Sr4In4AsP3 (Pm)

Sr4In4AsP3 was built from BaInP (Pnma) by replacing 25% of the P by As in an ordered pattern, then replacing Ba by Sr.

How was it computed?
VASP relaxed the cell in r2SCAN, with PBE PAW potentials (P, As, Sr_sv, In_d), a 520 eV cutoff, Gaussian smearing of 0.1 eV. That geometry also served for SG4 (VASP). A copy was also relaxed with PBEsol (GPAW) and the machine-learned potential PET-OMAD-S.

Computing times, on virtual CPUs of a shared Intel Xeon server
Method | k-points | One run
r2SCAN (VASP) | 4×7×4 | not given
r2SCAN (GPAW) | 4×7×4 | 8.7 min on 8 CPUs
PBEsol (GPAW) | 4×7×4 | 3.7 min on 6 CPUs
SG4 (VASP) | 4×7×4 | not given
HSE06 (VASP) | 3×4×2 | not given
PET-OMAD-S | n/a | under 1 s on 1 CPU
One run is the wall time to compute the 12-atom cell from scratch, at fixed geometry with those k-points, plus any analysis of its bands, orbitals and charges, which differs between methods.

The formation energy's elemental references include orthorhombic P. SG4 is a GGA for solids, built on the semiclassical atom's expansion to fourth order. The density of states is a broadened average over interpolated bands, and can be 20% or more from the value at the Fermi level itself.

What does the calculation predict?
Property | r2SCAN | PBEsol | PET-OMAD-S | SG4
Formation energy (eV/atom) | −0.912 | −0.755 | −0.765 | n/a
Volume per atom (Å³) | 28.19 | 27.20 | 27.27 | n/a
Bulk modulus (GPa) | n/a | n/a | 44 | n/a
Density of states within 0.4 eV of E_F (states/eV per atom) | 0.17 | 0.22 | n/a | 0.22

It has no band gap in r2SCAN. r2SCAN-L in the program VASP has no result, as it failed a test of convergence.

What is known of its stability?
At 0 K, PET-OMAD-S finds no imaginary vibration in a supercell of 48 atoms.

Where are the atoms?
The crystal is monoclinic (Pm). Its primitive cell in extended XYZ format, in Å:
12
Lattice="7.5396 0 0.0282 0 4.8192 0 0.0343 0 9.3095" pbc="T T T"
As 4.909 1.205 3.077
P 2.66 3.614 6.292
P 6.431 3.614 7.71
P 1.136 1.205 1.608
In 7.514 1.205 3.95
In 0.13 3.614 5.411
In 3.89 3.614 8.57
In 3.649 1.205 0.725
Sr 4.772 1.205 6.208
Sr 2.767 3.614 3.174
Sr 6.577 3.614 1.497
Sr 1.01 1.205 7.803